Relaxed structures: CaO

The crystal structure of CaO was changed from rocksalt to zinc blende, Pm-3m or Cmcm. The composition was held, and the atoms and the lattice relaxed within each structure's symmetry.

CaO (Fm-3m), relaxed in OFR2 (VASP):
{"group": "Fm-3m", "cell": {"a": 4.774}, "sites": [["Ca", "4a", 0, 0, 0], ["O", "4b", 0, 0, 0.5]]}

CaO (Fm-3m), relaxed in SCAN (VASP):
{"group": "Fm-3m", "cell": {"a": 4.802}, "sites": [["Ca", "4a", 0, 0, 0], ["O", "4b", 0, 0, 0.5]]}

CaO (F-43m), relaxed in r2SCAN (our DFT code):
{"group": "F-43m", "cell": {"a": 5.213}, "sites": [["Ca", "4a", 0, 0, 0], ["O", "4d", 0.25, 0.25, 0.75]]}

CaO (F-43m), relaxed in PBEsol (our DFT code):
{"group": "F-43m", "cell": {"a": 5.18}, "sites": [["Ca", "4a", 0, 0, 0], ["O", "4d", 0.25, 0.25, 0.75]]}

CaO (F-43m), relaxed in LDA (Quantum ESPRESSO):
{"group": "F-43m", "cell": {"a": 5.12}, "sites": [["Ca", "4a", 0, 0, 0], ["O", "4d", 0.25, 0.25, 0.75]]}

CaO (F-43m), relaxed in OFR2 (VASP):
{"group": "F-43m", "cell": {"a": 5.19}, "sites": [["Ca", "4a", 0, 0, 0], ["O", "4d", 0.25, 0.25, 0.75]]}

CaO (F-43m), relaxed in SCAN (VASP):
{"group": "F-43m", "cell": {"a": 5.217}, "sites": [["Ca", "4a", 0, 0, 0], ["O", "4d", 0.25, 0.25, 0.75]]}

CaO (F-43m), relaxed in PBEsol+D3(BJ) (SIESTA):
{"group": "F-43m", "cell": {"a": 5.153}, "sites": [["Ca", "4a", 0, 0, 0], ["O", "4d", 0.25, 0.25, 0.75]]}

CaO (Pm-3m), unstable to distortion according to a learned potential, relaxed in LDA (Quantum ESPRESSO):
{"group": "Pm-3m", "cell": {"a": 2.849}, "sites": [["Ca", "1a", 0, 0, 0], ["O", "1b", 0.5, 0.5, 0.5]]}

CaO (Pm-3m), unstable to distortion according to a learned potential, relaxed in OFR2 (VASP):
{"group": "Pm-3m", "cell": {"a": 2.893}, "sites": [["Ca", "1a", 0, 0, 0], ["O", "1b", 0.5, 0.5, 0.5]]}

CaO (Pm-3m), unstable to distortion according to a learned potential, relaxed in SCAN (VASP):
{"group": "Pm-3m", "cell": {"a": 2.902}, "sites": [["Ca", "1a", 0, 0, 0], ["O", "1b", 0.5, 0.5, 0.5]]}

CaO (Pm-3m), unstable to distortion according to a learned potential, relaxed in PBEsol+D3(BJ) (SIESTA):
{"group": "Pm-3m", "cell": {"a": 2.862}, "sites": [["Ca", "1a", 0, 0, 0], ["O", "1b", 0.5, 0.5, 0.5]]}

CaO (Cmcm), unstable to distortion according to a learned potential, relaxed in r2SCAN (our DFT code):
{"group": "Cmcm", "cell": {"a": 3.539, "b": 14.177, "c": 4.755}, "sites": [["Ca", "4c", 0, 0.0791, 0.75], ["Ca", "4c", 0, 0.3133, 0.75], ["O", "4c", 0, 0.0808, 0.25], ["O", "4c", 0, 0.3138, 0.25]]}

CaO (Cmcm), unstable to distortion according to a learned potential, relaxed in PBEsol (our DFT code):
{"group": "Cmcm", "cell": {"a": 3.519, "b": 14.091, "c": 4.728}, "sites": [["Ca", "4c", 0, 0.079, 0.75], ["Ca", "4c", 0, 0.3134, 0.75], ["O", "4c", 0, 0.0809, 0.25], ["O", "4c", 0, 0.314, 0.25]]}

CaO (Cmcm), unstable to distortion according to a learned potential, relaxed in LDA (Quantum ESPRESSO):
{"group": "Cmcm", "cell": {"a": 3.471, "b": 13.929, "c": 4.674}, "sites": [["Ca", "4c", 0, 0.0791, 0.75], ["Ca", "4c", 0, 0.3129, 0.75], ["O", "4c", 0, 0.0811, 0.25], ["O", "4c", 0, 0.3136, 0.25]]}

CaO (Cmcm), unstable to distortion according to a learned potential, relaxed in OFR2 (VASP):
{"group": "Cmcm", "cell": {"a": 3.52, "b": 14.118, "c": 4.735}, "sites": [["Ca", "4c", 0, 0.0791, 0.75], ["Ca", "4c", 0, 0.3132, 0.75], ["O", "4c", 0, 0.0808, 0.25], ["O", "4c", 0, 0.3135, 0.25]]}

CaO (Cmcm), unstable to distortion according to a learned potential, relaxed in SCAN (VASP):
{"group": "Cmcm", "cell": {"a": 3.532, "b": 14.204, "c": 4.757}, "sites": [["Ca", "4c", 0, 0.0792, 0.75], ["Ca", "4c", 0, 0.3125, 0.75], ["O", "4c", 0, 0.0807, 0.25], ["O", "4c", 0, 0.313, 0.25]]}

CaO (Cmcm), unstable to distortion according to a learned potential, relaxed in PBEsol+D3(BJ) (SIESTA):
{"group": "Cmcm", "cell": {"a": 3.481, "b": 14.009, "c": 4.701}, "sites": [["Ca", "4c", 0, 0.0789, 0.75], ["Ca", "4c", 0, 0.3127, 0.75], ["O", "4c", 0, 0.0808, 0.25], ["O", "4c", 0, 0.3133, 0.25]]}
